Relaxed structures: Pd3Cd4

In Pd3Cd4, a fraction x of the Pd atoms was replaced by Ni. Every composition used one cell of 7 atoms with 3 of these sites, and the atoms and the lattice relaxed.

Pd3Cd4 (Immm), relaxed in r2SCAN (VASP):
{"group": "Immm", "cell": {"a": 3.092, "b": 3.598, "c": 22.111}, "sites": [["Cd", "4i", 0, 0, 0.2914], ["Cd", "4i", 0, 0, 0.4303], ["Pd", "2a", 0, 0, 0], ["Pd", "4i", 0, 0, 0.1396]]}

Pd3Cd4 (Immm), relaxed in SOGGA (VASP):
{"group": "Immm", "cell": {"a": 2.997, "b": 3.669, "c": 21.423}, "sites": [["Cd", "4i", 0, 0, 0.2902], ["Cd", "4i", 0, 0, 0.43], ["Pd", "2a", 0, 0, 0], ["Pd", "4i", 0, 0, 0.1403]]}

NiPd2Cd4 (I4/mmm), relaxed in PBEsol (VASP):
{"group": "I4/mmm", "cell": {"a": 3.027, "c": 25.32}, "sites": [["Cd", "4e", 0, 0, 0.2944], ["Cd", "4e", 0, 0, 0.4367], ["Ni", "2a", 0, 0, 0], ["Pd", "4e", 0, 0, 0.1344]]}

NiPd2Cd4 (I4/mmm), relaxed in SOGGA (VASP):
{"group": "I4/mmm", "cell": {"a": 3.01, "c": 25.248}, "sites": [["Cd", "4e", 0, 0, 0.2941], ["Cd", "4e", 0, 0, 0.4366], ["Ni", "2a", 0, 0, 0], ["Pd", "4e", 0, 0, 0.1345]]}

Ni2PdCd4 (I4/mmm), relaxed in PBEsol (VASP):
{"group": "I4/mmm", "cell": {"a": 2.981, "c": 25.073}, "sites": [["Cd", "4e", 0, 0, 0.2952], ["Cd", "4e", 0, 0, 0.4264], ["Ni", "4e", 0, 0, 0.1395], ["Pd", "2a", 0, 0, 0]]}

Ni2PdCd4 (I4/mmm), relaxed in SOGGA (VASP):
{"group": "I4/mmm", "cell": {"a": 2.971, "c": 24.929}, "sites": [["Cd", "4e", 0, 0, 0.2949], ["Cd", "4e", 0, 0, 0.4263], ["Ni", "4e", 0, 0, 0.1395], ["Pd", "2a", 0, 0, 0]]}

Ni3Cd4 (I4/mmm), relaxed in PBEsol (VASP):
{"group": "I4/mmm", "cell": {"a": 2.984, "c": 24.09}, "sites": [["Cd", "4e", 0, 0, 0.2972], ["Cd", "4e", 0, 0, 0.4326], ["Ni", "2a", 0, 0, 0], ["Ni", "4e", 0, 0, 0.1349]]}

Ni3Cd4 (I4/mmm), relaxed in SOGGA (VASP):
{"group": "I4/mmm", "cell": {"a": 2.974, "c": 23.945}, "sites": [["Cd", "4e", 0, 0, 0.2968], ["Cd", "4e", 0, 0, 0.4325], ["Ni", "2a", 0, 0, 0], ["Ni", "4e", 0, 0, 0.135]]}
